Trigonal CrNbO3 from first principles

CrNbO3 was built from CrWO3 (R-3c) by replacing W by Nb.

VASP relaxed the cell in r2SCAN, with PBE PAW potentials (O, Cr, Nb_sv), a 520 eV cutoff, Gaussian smearing of 0.1 eV. That geometry also served for LDA+U (VASP; U = 3.7 eV on Cr d, U = 4.38 eV on Mo d). A copy was also relaxed with PBEsol (GPAW).

Computing times, on virtual CPUs of a shared Intel Xeon server
Method | k-points | One run
r2SCAN (VASP) | 7×7×7 | not given
r2SCAN (GPAW) | 7×7×7 | 13 min on 8 CPUs
PBEsol (GPAW) | 7×7×7 | 2.9 min on 8 CPUs
LDA+U (VASP) | 7×7×7 | not given
v2-sregTM (VASP) | 7×7×7 | not given
One run is the wall time to compute the 10-atom cell from scratch, at fixed geometry with those k-points, plus any analysis of its bands, orbitals and charges, which differs between methods.

A machine-learned potential finds that this structure, once disturbed, distorts and gains at least 44 meV per atom. r2SCAN tends to overstate a metal's moments. r2SCAN often misses the gap of magnetic compounds like this one. The density of states is a broadened average over interpolated bands, and can be 20% or more from the value at the Fermi level itself. The spins were started parallel, and another order may lie lower.

The crystal is trigonal (R-3c). Its primitive cell in extended XYZ format, in Å:
10
Lattice="2.6634 1.5377 4.7262 -2.6634 1.5377 4.7262 0 -3.0754 4.7262" pbc="T T T"
O -0.611 -1.538 5.908
O 0.611 1.538 8.271
O 1.637 0.24 5.908
O -1.637 -0.24 8.271
O -1.026 1.298 5.908
O 1.026 -1.298 8.271
Cr 0 0 10.634
Cr 0 0 3.545
Nb 0 0 7.089
Nb 0 0 0

At 0 K, the machine-learned potential PET-OMat-S finds it unstable against strain.

Formation energy (eV/atom): r2SCAN gives −2.260
Spin moment per atom (μB): r2SCAN gives 1.00, PBEsol gives 0.92, LDA+U gives 0.94
Volume per atom (Å³): r2SCAN gives 11.61, PBEsol gives 11.38
Density of states at E_F (states/eV per atom): r2SCAN gives 0.46, PBEsol gives 0.62, LDA+U gives 0.55

It has no band gap in r2SCAN, and the states at the Fermi level are mainly Cr d and Nb d. PBEsol+DMFT in the program w2dynamics has no result, as it moved more charge than its fixed density allows.